Relaxed structures: WRu2Ni

In WRu2Ni, every Ru atom was replaced by Co, Cu, Ag or Ir. Each began in the structure of WRu2Ni, and the atoms and the lattice relaxed within its symmetry.

WRu2Ni (P4/mmm), relaxed in SOGGA (VASP):
{"group": "P4/mmm", "cell": {"a": 3.786, "c": 3.643}, "sites": [["Ni", "1c", 0.5, 0.5, 0], ["Ru", "2e", 0, 0.5, 0.5], ["W", "1a", 0, 0, 0]]}

WRu2Ni (P4/mmm), relaxed in LDA (SIESTA):
{"group": "P4/mmm", "cell": {"a": 3.771, "c": 3.633}, "sites": [["Ni", "1c", 0.5, 0.5, 0], ["Ru", "2e", 0, 0.5, 0.5], ["W", "1a", 0, 0, 0]]}

WCo2Ni (P4/mmm), relaxed in SOGGA (VASP):
{"group": "P4/mmm", "cell": {"a": 3.604, "c": 3.452}, "sites": [["Co", "2e", 0, 0.5, 0.5], ["Ni", "1c", 0.5, 0.5, 0], ["W", "1a", 0, 0, 0]]}

WCo2Ni (P4/mmm), relaxed in r2SCAN+rVV10 (our DFT code):
{"group": "P4/mmm", "cell": {"a": 3.612, "c": 3.459}, "sites": [["Co", "2e", 0, 0.5, 0.5], ["Ni", "1c", 0.5, 0.5, 0], ["W", "1a", 0, 0, 0]]}

WCu2Ni (P4/mmm), unstable to distortion according to a learned potential, relaxed in PBEsol (our DFT code):
{"group": "P4/mmm", "cell": {"a": 3.477, "c": 4.1}, "sites": [["Cu", "2e", 0, 0.5, 0.5], ["Ni", "1c", 0.5, 0.5, 0], ["W", "1a", 0, 0, 0]]}

WCu2Ni (P4/mmm), unstable to distortion according to a learned potential, relaxed in SOGGA (VASP):
{"group": "P4/mmm", "cell": {"a": 3.474, "c": 4.079}, "sites": [["Cu", "2e", 0, 0.5, 0.5], ["Ni", "1c", 0.5, 0.5, 0], ["W", "1a", 0, 0, 0]]}

WCu2Ni (P4/mmm), unstable to distortion according to a learned potential, relaxed in r2SCAN+rVV10 (our DFT code):
{"group": "P4/mmm", "cell": {"a": 3.471, "c": 4.119}, "sites": [["Cu", "2e", 0, 0.5, 0.5], ["Ni", "1c", 0.5, 0.5, 0], ["W", "1a", 0, 0, 0]]}

WCu2Ni (P4/mmm), unstable to distortion according to a learned potential, relaxed in HSE06 (our DFT code):
{"group": "P4/mmm", "cell": {"a": 3.46, "c": 4.24}, "sites": [["Cu", "2e", 0, 0.5, 0.5], ["Ni", "1c", 0.5, 0.5, 0], ["W", "1a", 0, 0, 0]]}

WAg2Ni (P4/mmm), unstable to distortion according to a learned potential, relaxed in PBEsol (our DFT code):
{"group": "P4/mmm", "cell": {"a": 3.635, "c": 4.529}, "sites": [["Ag", "2e", 0, 0.5, 0.5], ["Ni", "1c", 0.5, 0.5, 0], ["W", "1a", 0, 0, 0]]}

WAg2Ni (P4/mmm), unstable to distortion according to a learned potential, relaxed in SOGGA (VASP):
{"group": "P4/mmm", "cell": {"a": 3.627, "c": 4.494}, "sites": [["Ag", "2e", 0, 0.5, 0.5], ["Ni", "1c", 0.5, 0.5, 0], ["W", "1a", 0, 0, 0]]}

WAg2Ni (P4/mmm), unstable to distortion according to a learned potential, relaxed in r2SCAN+rVV10 (our DFT code):
{"group": "P4/mmm", "cell": {"a": 3.63, "c": 4.59}, "sites": [["Ag", "2e", 0, 0.5, 0.5], ["Ni", "1c", 0.5, 0.5, 0], ["W", "1a", 0, 0, 0]]}

WAg2Ni (P4/mmm), unstable to distortion according to a learned potential, relaxed in HSE06 (our DFT code):
{"group": "P4/mmm", "cell": {"a": 3.632, "c": 4.66}, "sites": [["Ag", "2e", 0, 0.5, 0.5], ["Ni", "1c", 0.5, 0.5, 0], ["W", "1a", 0, 0, 0]]}

WIr2Ni (P4/mmm), relaxed in PBEsol (our DFT code):
{"group": "P4/mmm", "cell": {"a": 3.831, "c": 3.696}, "sites": [["Ir", "2e", 0, 0.5, 0.5], ["Ni", "1c", 0.5, 0.5, 0], ["W", "1a", 0, 0, 0]]}

WIr2Ni (P4/mmm), relaxed in SOGGA (VASP):
{"group": "P4/mmm", "cell": {"a": 3.822, "c": 3.691}, "sites": [["Ir", "2e", 0, 0.5, 0.5], ["Ni", "1c", 0.5, 0.5, 0], ["W", "1a", 0, 0, 0]]}

WIr2Ni (P4/mmm), relaxed in r2SCAN+rVV10 (our DFT code):
{"group": "P4/mmm", "cell": {"a": 3.843, "c": 3.684}, "sites": [["Ir", "2e", 0, 0.5, 0.5], ["Ni", "1c", 0.5, 0.5, 0], ["W", "1a", 0, 0, 0]]}

WIr2Ni (P4/mmm), relaxed in HSE06 (our DFT code):
{"group": "P4/mmm", "cell": {"a": 3.848, "c": 3.663}, "sites": [["Ir", "2e", 0, 0.5, 0.5], ["Ni", "1c", 0.5, 0.5, 0], ["W", "1a", 0, 0, 0]]}

WIr2Ni (P4/mmm), relaxed in LDA (SIESTA):
{"group": "P4/mmm", "cell": {"a": 3.81, "c": 3.669}, "sites": [["Ir", "2e", 0, 0.5, 0.5], ["Ni", "1c", 0.5, 0.5, 0], ["W", "1a", 0, 0, 0]]}

WCu2Ni (P4/mmm), held on the lattice of WRu2Ni, spin-polarized, relaxed in r2SCAN (our DFT code):
{"group": "P4/mmm", "cell": {"a": 3.819, "c": 3.647}, "sites": [["Cu", "2e", 0, 0.5, 0.5], ["Ni", "1c", 0.5, 0.5, 0], ["W", "1a", 0, 0, 0]]}

WCu2Ni (P4/mmm), held on the lattice of WRu2Ni, spin-polarized, relaxed in PBEsol (our DFT code):
{"group": "P4/mmm", "cell": {"a": 3.796, "c": 3.649}, "sites": [["Cu", "2e", 0, 0.5, 0.5], ["Ni", "1c", 0.5, 0.5, 0], ["W", "1a", 0, 0, 0]]}

WCu2Ni (P4/mmm), held on the lattice of WRu2Ni, spin-polarized, relaxed in SOGGA (VASP):
{"group": "P4/mmm", "cell": {"a": 3.786, "c": 3.643}, "sites": [["Cu", "2e", 0, 0.5, 0.5], ["Ni", "1c", 0.5, 0.5, 0], ["W", "1a", 0, 0, 0]]}

WCu2Ni (P4/mmm), held on the lattice of WRu2Ni, spin-polarized, relaxed in r2SCAN+rVV10 (our DFT code):
{"group": "P4/mmm", "cell": {"a": 3.808, "c": 3.639}, "sites": [["Cu", "2e", 0, 0.5, 0.5], ["Ni", "1c", 0.5, 0.5, 0], ["W", "1a", 0, 0, 0]]}

WCu2Ni (P4/mmm), held on the lattice of WRu2Ni, spin-polarized, relaxed in HSE06 (our DFT code):
{"group": "P4/mmm", "cell": {"a": 3.809, "c": 3.614}, "sites": [["Cu", "2e", 0, 0.5, 0.5], ["Ni", "1c", 0.5, 0.5, 0], ["W", "1a", 0, 0, 0]]}
